Relaxed structures: CoAgAs4

One point defect at a time was put into CoAgAs4: Co vacancy; Ag vacancy. The perfect cell has 24 atoms. Its lattice was held, and the atoms relaxed.

A neutral Co vacancy in CoAgAs4 (P21/c), 24-atom cell, relaxed in PBE (VASP):
23
Lattice="-0.0145 5.9949 5.9873 -0.0145 -5.9949 5.9873 6.0269 0 5.9729" pbc="T T T"
As 0.85 -0.659 2.424
Ag 0.033 3.034 3.103
As 1.515 -3.038 5.181
As 2.422 0.768 5.196
As 0.898 3.334 5.685
Ag 0.018 0.109 6
As 3.714 -0.565 6.859
As 2.491 2.196 8.095
As 0.838 -0.66 8.314
As 2.458 -3.792 8.502
Co 3.03 0.002 8.962
As 5.184 0.676 9.613
As 3.527 3.851 9.626
As 3.709 -2.148 9.822
As 2.213 0.494 11.023
Co 3.188 -2.928 11.96
Ag 6.01 5.891 11.955
As 3.616 2.966 12.443
As 5.307 -3.578 12.586
As 3.679 -0.675 12.76
Ag 5.999 2.966 14.749
Co 2.997 0.004 14.951
As 5.179 0.657 15.507

A neutral Ag vacancy in CoAgAs4 (P21/c), 24-atom cell, relaxed in PBE (VASP):
23
Lattice="-0.0145 5.9949 5.9873 -0.0145 -5.9949 5.9873 6.0269 0 5.9729" pbc="T T T"
Ag 0 0 0
As 0.792 -0.528 2.506
Ag -0.007 -2.997 2.994
Co 3.013 0 2.986
As 2.409 0.785 5.185
As 0.969 3.797 5.223
Co 3.006 -2.997 5.98
Ag -0.015 0 5.987
Co 3.006 2.997 5.98
As 0.909 -2.23 6.607
As 3.594 -0.783 6.756
As 3.107 -3.841 8.142
As 2.29 2.127 8.101
As 1.004 -1.139 8.88
Co 2.999 0 8.974
As 4.994 1.139 9.068
As 3.708 -2.127 9.846
As 2.891 3.841 9.806
As 2.404 0.783 11.192
As 5.089 2.23 11.34
As 5.028 -3.797 12.725
As 3.589 -0.785 12.762
As 5.206 0.528 15.441
